Relaxed structures: ScPd2Zn3

In ScPd2Zn3, every Pd atom was replaced by Ag or Pt. Each began in the structure of ScPd2Zn3, and the atoms and the lattice relaxed within its symmetry.

ScPd2Zn3 (P6/mmm), relaxed in PBEsol (our DFT code):
{"group": "P6/mmm", "cell": {"a": 5.042, "c": 4.286}, "sites": [["Pd", "2c", "1/3", "2/3", 0], ["Sc", "1a", 0, 0, 0], ["Zn", "3g", 0, 0.5, 0.5]]}

ScPd2Zn3 (P6/mmm), relaxed in LDA (Quantum ESPRESSO):
{"group": "P6/mmm", "cell": {"a": 4.98, "c": 4.249}, "sites": [["Pd", "2c", "1/3", "2/3", 0], ["Sc", "1a", 0, 0, 0], ["Zn", "3g", 0, 0.5, 0.5]]}

ScPd2Zn3 (P6/mmm), relaxed in TM (VASP):
{"group": "P6/mmm", "cell": {"a": 5.049, "c": 4.293}, "sites": [["Pd", "2c", "1/3", "2/3", 0], ["Sc", "1a", 0, 0, 0], ["Zn", "3g", 0, 0.5, 0.5]]}

ScPd2Zn3 (P6/mmm), relaxed in vdW-DF-C09 (SIESTA):
{"group": "P6/mmm", "cell": {"a": 5.016, "c": 4.31}, "sites": [["Pd", "2c", "1/3", "2/3", 0], ["Sc", "1a", 0, 0, 0], ["Zn", "3g", 0, 0.5, 0.5]]}

ScAg2Zn3 (P6/mmm), unstable to distortion according to a learned potential, relaxed in r2SCAN (our DFT code):
{"group": "P6/mmm", "cell": {"a": 5.146, "c": 4.436}, "sites": [["Ag", "2c", "1/3", "2/3", 0], ["Sc", "1a", 0, 0, 0], ["Zn", "3g", 0, 0.5, 0.5]]}

ScAg2Zn3 (P6/mmm), unstable to distortion according to a learned potential, relaxed in TM (VASP):
{"group": "P6/mmm", "cell": {"a": 5.114, "c": 4.404}, "sites": [["Ag", "2c", "1/3", "2/3", 0], ["Sc", "1a", 0, 0, 0], ["Zn", "3g", 0, 0.5, 0.5]]}

ScAg2Zn3 (P6/mmm), unstable to distortion according to a learned potential, relaxed in HSE06 (our DFT code):
{"group": "P6/mmm", "cell": {"a": 5.197, "c": 4.473}, "sites": [["Ag", "2c", "1/3", "2/3", 0], ["Sc", "1a", 0, 0, 0], ["Zn", "3g", 0, 0.5, 0.5]]}

ScAg2Zn3 (P6/mmm), unstable to distortion according to a learned potential, relaxed in HSEsol (our DFT code):
{"group": "P6/mmm", "cell": {"a": 5.128, "c": 4.418}, "sites": [["Ag", "2c", "1/3", "2/3", 0], ["Sc", "1a", 0, 0, 0], ["Zn", "3g", 0, 0.5, 0.5]]}

ScAg2Zn3 (P6/mmm), unstable to distortion according to a learned potential, relaxed in vdW-DF-C09 (SIESTA):
{"group": "P6/mmm", "cell": {"a": 5.098, "c": 4.412}, "sites": [["Ag", "2c", "1/3", "2/3", 0], ["Sc", "1a", 0, 0, 0], ["Zn", "3g", 0, 0.5, 0.5]]}

ScPt2Zn3 (P6/mmm), relaxed in LDA (Quantum ESPRESSO):
{"group": "P6/mmm", "cell": {"a": 5.017, "c": 4.237}, "sites": [["Pt", "2c", "1/3", "2/3", 0], ["Sc", "1a", 0, 0, 0], ["Zn", "3g", 0, 0.5, 0.5]]}

ScPt2Zn3 (P6/mmm), relaxed in TM (VASP):
{"group": "P6/mmm", "cell": {"a": 5.077, "c": 4.277}, "sites": [["Pt", "2c", "1/3", "2/3", 0], ["Sc", "1a", 0, 0, 0], ["Zn", "3g", 0, 0.5, 0.5]]}

ScPt2Zn3 (P6/mmm), relaxed in HSE06 (our DFT code):
{"group": "P6/mmm", "cell": {"a": 5.143, "c": 4.282}, "sites": [["Pt", "2c", "1/3", "2/3", 0], ["Sc", "1a", 0, 0, 0], ["Zn", "3g", 0, 0.5, 0.5]]}

ScPt2Zn3 (P6/mmm), relaxed in HSEsol (our DFT code):
{"group": "P6/mmm", "cell": {"a": 5.088, "c": 4.246}, "sites": [["Pt", "2c", "1/3", "2/3", 0], ["Sc", "1a", 0, 0, 0], ["Zn", "3g", 0, 0.5, 0.5]]}

ScPt2Zn3 (P6/mmm), relaxed in vdW-DF-C09 (SIESTA):
{"group": "P6/mmm", "cell": {"a": 5.049, "c": 4.321}, "sites": [["Pt", "2c", "1/3", "2/3", 0], ["Sc", "1a", 0, 0, 0], ["Zn", "3g", 0, 0.5, 0.5]]}

ScAg2Zn3 (P6/mmm), held on the lattice of ScPd2Zn3, relaxed in PBEsol (our DFT code):
{"group": "P6/mmm", "cell": {"a": 5.042, "c": 4.286}, "sites": [["Ag", "2c", "1/3", "2/3", 0], ["Sc", "1a", 0, 0, 0], ["Zn", "3g", 0, 0.5, 0.5]]}

ScAg2Zn3 (P6/mmm), held on the lattice of ScPd2Zn3, relaxed in r2SCAN (our DFT code):
{"group": "P6/mmm", "cell": {"a": 5.073, "c": 4.306}, "sites": [["Ag", "2c", "1/3", "2/3", 0], ["Sc", "1a", 0, 0, 0], ["Zn", "3g", 0, 0.5, 0.5]]}

ScAg2Zn3 (P6/mmm), held on the lattice of ScPd2Zn3, relaxed in TM (VASP):
{"group": "P6/mmm", "cell": {"a": 5.048, "c": 4.294}, "sites": [["Ag", "2c", "1/3", "2/3", 0], ["Sc", "1a", 0, 0, 0], ["Zn", "3g", 0, 0.5, 0.5]]}

ScAg2Zn3 (P6/mmm), held on the lattice of ScPd2Zn3, relaxed in HSE06 (our DFT code):
{"group": "P6/mmm", "cell": {"a": 5.118, "c": 4.318}, "sites": [["Ag", "2c", "1/3", "2/3", 0], ["Sc", "1a", 0, 0, 0], ["Zn", "3g", 0, 0.5, 0.5]]}

ScAg2Zn3 (P6/mmm), held on the lattice of ScPd2Zn3, relaxed in HSEsol (our DFT code):
{"group": "P6/mmm", "cell": {"a": 5.055, "c": 4.28}, "sites": [["Ag", "2c", "1/3", "2/3", 0], ["Sc", "1a", 0, 0, 0], ["Zn", "3g", 0, 0.5, 0.5]]}

ScAg2Zn3 (P6/mmm), held on the lattice of ScPd2Zn3, relaxed in vdW-DF-C09 (SIESTA):
{"group": "P6/mmm", "cell": {"a": 5.016, "c": 4.311}, "sites": [["Ag", "2c", "1/3", "2/3", 0], ["Sc", "1a", 0, 0, 0], ["Zn", "3g", 0, 0.5, 0.5]]}
